Relaxed structures: MgCdSTe

In MgCdSTe, one Cd atom in 8 (next to 1 S and 3 Te) was replaced by Al, Mn or Ag. All runs used one cell of 32 atoms, in which the atoms and the lattice relaxed.

MgCdSTe (R3m), relaxed in r2SCAN+rVV10:
{"group": "R3m", "cell": {"a": 4.316, "c": 42.55}, "sites": [["Cd", "3a", 0, 0, 0.0041], ["Cd", "3a", 0, 0, 0.7469], ["Mg", "3a", 0, 0, 0.2443], ["Mg", "3a", 0, 0, 0.5056], ["S", "3a", 0, 0, 0.0634], ["S", "3a", 0, 0, 0.563], ["Te", "3a", 0, 0, 0.3096], ["Te", "3a", 0, 0, 0.8132]]}

Al substituting for Cd (next to 1 S and 3 Te) in MgCdSTe (R3m), 1 in 8, relaxed in r2SCAN:
{"group": "R3m", "cell": {"a": 8.679, "c": 42.548}, "sites": [["Al", "3a", 0, 0, 0.9971], ["Cd", "3a", 0, 0, 0.2525], ["Cd", "9b", 0.0004, 0.5002, 0.2542], ["Cd", "9b", 0.1696, 0.3391, 0.328], ["Mg", "3a", 0, 0, 0.4941], ["Mg", "3a", 0, 0, 0.7569], ["Mg", "9b", 0.0008, 0.5004, 0.4944], ["Mg", "9b", 0.0027, 0.5013, 0.7562], ["S", "3a", 0, 0, 0.4355], ["S", "3a", 0, 0, 0.944], ["S", "9b", 0.0016, 0.5008, 0.9362], ["S", "9b", 0.1668, 0.3337, 0.7699], ["Te", "3a", 0, 0, 0.1856], ["Te", "3a", 0, 0, 0.6913], ["Te", "9b", 0.0128, 0.5064, 0.6888], ["Te", "9b", 0.1669, 0.3339, 0.52]]}

Al substituting for Cd (next to 1 S and 3 Te) in MgCdSTe (R3m), 1 in 8, relaxed in PBEsol:
{"group": "R3m", "cell": {"a": 8.622, "c": 42.227}, "sites": [["Al", "3a", 0, 0, 0.9965], ["Cd", "3a", 0, 0, 0.2529], ["Cd", "9b", 0.0011, 0.5006, 0.2544], ["Cd", "9b", 0.1695, 0.3389, 0.3281], ["Mg", "3a", 0, 0, 0.4939], ["Mg", "3a", 0, 0, 0.7571], ["Mg", "9b", 0.0008, 0.5004, 0.4943], ["Mg", "9b", 0.0025, 0.5013, 0.7563], ["S", "3a", 0, 0, 0.4351], ["S", "3a", 0, 0, 0.9428], ["S", "9b", 0.0015, 0.5007, 0.9362], ["S", "9b", 0.1668, 0.3337, 0.7696], ["Te", "3a", 0, 0, 0.1863], ["Te", "3a", 0, 0, 0.6911], ["Te", "9b", 0.0119, 0.506, 0.6886], ["Te", "9b", 0.1668, 0.3337, 0.5206]]}

Al substituting for Cd (next to 1 S and 3 Te) in MgCdSTe (R3m), 1 in 8, relaxed in r2SCAN+rVV10:
{"group": "R3m", "cell": {"a": 8.638, "c": 42.354}, "sites": [["Al", "3a", 0, 0, 0.9971], ["Cd", "3a", 0, 0, 0.2526], ["Cd", "9b", 0.1668, 0.3337, 0.5876], ["Cd", "9b", 0.1696, 0.3392, 0.3279], ["Mg", "3a", 0, 0, 0.4941], ["Mg", "3a", 0, 0, 0.757], ["Mg", "9b", 0.0009, 0.5004, 0.4943], ["Mg", "9b", 0.0024, 0.5012, 0.7562], ["S", "3a", 0, 0, 0.4354], ["S", "3a", 0, 0, 0.9438], ["S", "9b", 0.0015, 0.5008, 0.936], ["S", "9b", 0.1668, 0.3336, 0.7698], ["Te", "3a", 0, 0, 0.1858], ["Te", "3a", 0, 0, 0.6913], ["Te", "9b", 0.0121, 0.506, 0.6889], ["Te", "9b", 0.167, 0.3339, 0.5202]]}

Mn substituting for Cd (next to 1 S and 3 Te) in MgCdSTe (R3m), 1 in 8, spin-polarized, relaxed in r2SCAN:
{"group": "R3m", "cell": {"a": 8.647, "c": 42.621}, "sites": [["Cd", "3a", 0, 0, 0.7469], ["Cd", "9b", 0.1668, 0.3335, 0.08], ["Cd", "9b", 0.1678, 0.3356, 0.3367], ["Mg", "3a", 0, 0, 0.2442], ["Mg", "3a", 0, 0, 0.5058], ["Mg", "9b", 0.1667, 0.3334, 0.8389], ["Mg", "9b", 0.167, 0.3341, 0.5782], ["Mn", "3a", 0, 0, 0.0056], ["S", "3a", 0, 0, 0.0618], ["S", "3a", 0, 0, 0.5634], ["S", "9b", 0.0002, 0.5001, 0.5629], ["S", "9b", 0.1668, 0.3337, 0.3963], ["Te", "3a", 0, 0, 0.3094], ["Te", "3a", 0, 0, 0.8133], ["Te", "9b", 0.1667, 0.3335, 0.1465], ["Te", "9b", 0.173, 0.3459, 0.6438]]}

Mn substituting for Cd (next to 1 S and 3 Te) in MgCdSTe (R3m), 1 in 8, spin-polarized, relaxed in PBEsol:
{"group": "R3m", "cell": {"a": 8.578, "c": 42.309}, "sites": [["Cd", "3a", 0, 0, 0.2535], ["Cd", "9b", 0.0003, 0.5002, 0.2538], ["Cd", "9b", 0.003, 0.5015, 0.9967], ["Mg", "3a", 0, 0, 0.494], ["Mg", "3a", 0, 0, 0.7558], ["Mg", "9b", 0, 0.5, 0.4944], ["Mg", "9b", 0.0009, 0.5005, 0.7549], ["Mn", "3a", 0, 0, 0.9936], ["S", "3a", 0, 0, 0.436], ["S", "3a", 0, 0, 0.9383], ["S", "9b", 0.0004, 0.5002, 0.9372], ["S", "9b", 0.1668, 0.3336, 0.7701], ["Te", "3a", 0, 0, 0.1874], ["Te", "3a", 0, 0, 0.6904], ["Te", "9b", 0.0004, 0.5002, 0.1875], ["Te", "9b", 0.0168, 0.5084, 0.689]]}

Mn substituting for Cd (next to 1 S and 3 Te) in MgCdSTe (R3m), 1 in 8, spin-polarized, relaxed in r2SCAN+rVV10:
{"group": "R3m", "cell": {"a": 8.605, "c": 42.446}, "sites": [["Cd", "3a", 0, 0, 0.7468], ["Cd", "9b", 0.1667, 0.3335, 0.0798], ["Cd", "9b", 0.1679, 0.3358, 0.3368], ["Mg", "3a", 0, 0, 0.2442], ["Mg", "3a", 0, 0, 0.5059], ["Mg", "9b", 0.1667, 0.3334, 0.8389], ["Mg", "9b", 0.167, 0.334, 0.5782], ["Mn", "3a", 0, 0, 0.0058], ["S", "3a", 0, 0, 0.0619], ["S", "3a", 0, 0, 0.5635], ["S", "9b", 0.0002, 0.5001, 0.563], ["S", "9b", 0.1668, 0.3337, 0.3963], ["Te", "3a", 0, 0, 0.3094], ["Te", "3a", 0, 0, 0.8131], ["Te", "9b", 0.1667, 0.3335, 0.1463], ["Te", "9b", 0.1731, 0.3462, 0.6438]]}

Ag substituting for Cd (next to 1 S and 3 Te) in MgCdSTe (R3m), 1 in 8, spin-polarized, relaxed in r2SCAN:
{"group": "R3m", "cell": {"a": 8.596, "c": 43.047}, "sites": [["Ag", "3a", 0, 0, 0.9937], ["Cd", "3a", 0, 0, 0.2528], ["Cd", "9b", 0.0027, 0.5013, 0.9958], ["Cd", "9b", 0.1682, 0.3364, 0.5861], ["Mg", "3a", 0, 0, 0.4941], ["Mg", "3a", 0, 0, 0.756], ["Mg", "9b", 0.0003, 0.5001, 0.4944], ["Mg", "9b", 0.1669, 0.3338, 0.0891], ["S", "3a", 0, 0, 0.4372], ["S", "3a", 0, 0, 0.936], ["S", "9b", 0.1667, 0.3334, 0.7708], ["S", "9b", 0.1668, 0.3336, 0.2705], ["Te", "3a", 0, 0, 0.187], ["Te", "3a", 0, 0, 0.6908], ["Te", "9b", 0.0008, 0.5004, 0.1868], ["Te", "9b", 0.0086, 0.5043, 0.6906]]}

Ag substituting for Cd (next to 1 S and 3 Te) in MgCdSTe (R3m), 1 in 8, spin-polarized, relaxed in PBEsol:
{"group": "R3m", "cell": {"a": 8.534, "c": 42.75}, "sites": [["Ag", "3a", 0, 0, 0.9933], ["Cd", "3a", 0, 0, 0.2532], ["Cd", "9b", 0.0036, 0.5018, 0.9958], ["Cd", "9b", 0.168, 0.3361, 0.5865], ["Mg", "3a", 0, 0, 0.494], ["Mg", "3a", 0, 0, 0.7559], ["Mg", "9b", 0.0002, 0.5001, 0.4944], ["Mg", "9b", 0.1669, 0.3338, 0.0889], ["S", "3a", 0, 0, 0.4368], ["S", "3a", 0, 0, 0.9362], ["S", "9b", 0.1667, 0.3334, 0.7704], ["S", "9b", 0.1668, 0.3336, 0.2706], ["Te", "3a", 0, 0, 0.1877], ["Te", "3a", 0, 0, 0.6904], ["Te", "9b", 0.001, 0.5005, 0.1874], ["Te", "9b", 0.0108, 0.5054, 0.6901]]}

Ag substituting for Cd (next to 1 S and 3 Te) in MgCdSTe (R3m), 1 in 8, spin-polarized, relaxed in r2SCAN+rVV10:
{"group": "R3m", "cell": {"a": 8.553, "c": 42.884}, "sites": [["Ag", "3a", 0, 0, 0.0066], ["Cd", "3a", 0, 0, 0.747], ["Cd", "9b", 0.0026, 0.5013, 0.7471], ["Cd", "9b", 0.1682, 0.3364, 0.3376], ["Mg", "3a", 0, 0, 0.244], ["Mg", "3a", 0, 0, 0.5059], ["Mg", "9b", 0.0004, 0.5002, 0.2443], ["Mg", "9b", 0.1668, 0.3336, 0.8389], ["S", "3a", 0, 0, 0.0642], ["S", "3a", 0, 0, 0.5629], ["S", "9b", 0.0001, 0.5, 0.5627], ["S", "9b", 0.0003, 0.5001, 0.0628], ["Te", "3a", 0, 0, 0.3092], ["Te", "3a", 0, 0, 0.8128], ["Te", "9b", 0.1671, 0.3343, 0.1463], ["Te", "9b", 0.1714, 0.3428, 0.6428]]}
